Computed properties of In4Al2NAs5 (P3m1)

In4Al2NAs5 was derived from In4Al2PAs5 (P3m1; itself made from InAs by substitution) by replacing P by N.

How was it computed?
The geometry is from r2SCAN (VASP, 520 eV cutoff) under symmetry constraints. Values from PBEsol (VASP) and the machine-learned potential PET-OMat-S+D3(BJ) follow a separate relaxation.

Computing times, on virtual CPUs of a shared Intel Xeon server
Method | k-points | One run
r2SCAN (VASP) | 7×7×1 | not given
PBEsol (VASP) | 7×7×1 | not given
r2SCAN+D3(BJ) (GPAW) | 7×7×1 | 3.4 min on 4 CPUs
HSEsol (VASP) | 4×4×1 | not given
PET-OMat-S+D3(BJ) | n/a | under 1 s on 1 CPU
One run is the wall time to compute the 12-atom cell from scratch, at fixed geometry with those k-points, plus any analysis of its bands, orbitals and charges, which differs between methods.

Where are the atoms?
The crystal is trigonal (P3m1). Its primitive cell in POSCAR format:
In4Al2NAs5
1.0
4.0872 0 0
-2.0436 3.5396 0
0 0 20.0854
Al N As In
2 1 5 4
Direct
0 0 0.1909
0.6667 0.3333 0.6615
0 0 0.2835
0.6667 0.3333 0.1486
0 0 0.623
0.6667 0.3333 0.4405
0 0 0.9659
0.6667 0.3333 0.7839
0.6667 0.3333 0.0174
0 0 0.4911
0.6667 0.3333 0.3093
0 0 0.8354

What does the calculation predict?
Property | r2SCAN | PBEsol | PET-OMat-S+D3(BJ)
Formation energy (eV/atom) | −0.360 | −0.185 | −0.173
Volume per atom (Å³) | 24.22 | 24.08 | 24.24
Bulk modulus (GPa) | 68 | 66 | 64
Shear modulus (GPa) | 31 | 27 | 27
Debye temperature from elasticity (K) | 284 | 265 | 265
Highest TO phonon at Γ (cm⁻¹) | n/a | 686 | 684

It has no band gap in r2SCAN. The hybrid HSE06 in the program VASP has no result, as it failed a test of convergence. The tight-binding model GFN1-xTB has no result, as it failed a test of convergence.

What is known of its stability?
At 0 K, PBEsol finds no imaginary vibration at the zone centre.